Monoclinic GaSbS2 from first principles

GaSbS2 was derived from AlBiS2 (P2/c) by replacing Al by Ga, then replacing Bi by Sb.

We optimised the atoms and lattice with plane-wave r2SCAN in our DFT code, keeping the symmetry. For comparison we relaxed it with the hybrid HSE06 (our DFT code), PBEsol (our DFT code) and the machine-learned potential PET-OMat-S.

Computing times, on virtual CPUs of a shared AMD EPYC server
Method | k-points | One run
r2SCAN (our DFT code) | 5×11×7 | 82 s on 1 CPU
PBEsol (our DFT code) | 5×11×7 | 56 s on 1 CPU
r2SCAN+rVV10 (VASP) | 5×11×7 | not given
HSEsol (our DFT code) | 4×9×6 | 70 s on 4 CPUs
HSE06 (our DFT code) | 4×9×6 | 68 s on 4 CPUs
PET-OMat-S | n/a | under 1 s on 1 CPU
One run is the wall time to compute the 8-atom cell from scratch, at fixed geometry with those k-points, plus any analysis of its bands, orbitals and charges, which differs between methods.

A machine-learned potential finds that this structure, once disturbed, distorts and gains at least 33 meV per atom. The formation energy's elemental references include the S8 molecule. HSE06 tends to make a metal's bands too wide and its moments too large, so a GGA is often nearer to measurement. The density of states is a broadened average over interpolated bands, and can be 20% or more from the value at the Fermi level itself.

data_GaSbS2
_symmetry_space_group_name_H-M 'P2/c'
_symmetry_Int_Tables_number 13
_cell_length_a 8.322
_cell_length_b 3.525
_cell_length_c 6.133
_cell_angle_alpha 90
_cell_angle_beta 103.93
_cell_angle_gamma 90
loop_
_atom_site_label
_atom_site_fract_x
_atom_site_fract_y
_atom_site_fract_z
Ga1 0.5 0.2475 0.75
S1 0.3336 0.2433 0.3622
Sb1 0 0.1697 0.25

At 0 K, r2SCAN finds it unstable, with imaginary vibration at the zone centre (down to 73i cm⁻¹), though local-orbital LDA in the program CP2K finds no imaginary vibration at the zone centre.

Property | r2SCAN | HSE06 | PBEsol | PET-OMat-S
Formation energy (eV/atom) | −0.446 | −0.392 | −0.410 | −0.328
Volume per atom (Å³) | 21.83 | 21.66 | 21.35 | 22.44
Density of states within 0.4 eV of E_F (states/eV per atom) | 0.12 | 0.10 | 0.13 | n/a

It has no band gap in r2SCAN, and the states at the Fermi level are mainly Sb p. It has none in HSEsol or HSE06 either.